Monoclinic BiIn3Te6 from first principles

The starting structure is a calculated one from the Alexandria database (agm006039480).

Method
Our DFT code relaxed the cell in r2SCAN+D3(BJ), with our DFT code's soft PAW datasets, plane waves to 500 eV, Gaussian smearing of 0.1 eV. That geometry also served for the hybrid HSE06+D3(BJ) (our DFT code). A copy was also relaxed with rVV10 (our DFT code).

Computing times, on virtual CPUs of a shared AMD EPYC server
Method | k-points | One run
r2SCAN+D3(BJ) (our DFT code) | 3×7×3 | 2.7 min on 2 CPUs
r2SCAN+D3(BJ) (VASP) | 3×7×3 | not given
rVV10 (our DFT code) | 3×7×3 | 1.8 min on 2 CPUs
r2SCAN (our DFT code) | 3×7×3 | 49 s on 4 CPUs
v2-sregTM (VASP) | 3×7×3 | not given
HSE06+D3(BJ) (our DFT code) | 3×7×3 | 81 s on 16 CPUs
One run is the wall time to compute the 20-atom cell from scratch, at fixed geometry with those k-points, plus any analysis of its bands, orbitals and charges, which differs between methods.

Spin-orbit coupling is left out of the properties listed below, though the crystal holds Bi and Te. The density of states is a broadened average over interpolated bands, and can be 20% or more from the value at the Fermi level itself.

Structure
The crystal is monoclinic, P21/m (No. 11), with a = 12.466 Å, b = 4.263 Å, c = 13.866 Å, β = 116.4°. Its sites are In 2e (0.2713, 1/4, 0.0636), 2e (0.7922, 1/4, 0.3342), 2e (0.5344, 1/4, 0.6892); Te 2e (0.2848, 1/4, 0.2781), 2e (0.6405, 1/4, 0.4328), 2e (0.2493, 1/4, 0.8137), 2e (0.0444, 1/4, 0.4083), 2e (0.4509, 3/4, 0.1020), 2e (0.9106, 1/4, 0.0384); Bi 2e (0.0111, 3/4, 0.2388).

Properties
Band gap (eV): r2SCAN+D3(BJ) gives 0.08, HSE06+D3(BJ) gives 0.25, rVV10 gives 0.00
Formation energy (eV/atom): r2SCAN+D3(BJ) gives −0.316, rVV10 gives −0.193
Volume per atom (Å³): r2SCAN+D3(BJ) gives 32.99, rVV10 gives 34.28
Bulk modulus (GPa): rVV10 gives 26
Density of states within 0.4 eV of E_F (states/eV per atom): rVV10 gives 0.26
Shear modulus (GPa): rVV10 gives 9
Highest phonon at Γ (cm⁻¹): rVV10 gives 170

Stability
At 0 K, rVV10 finds no imaginary vibration at the zone centre.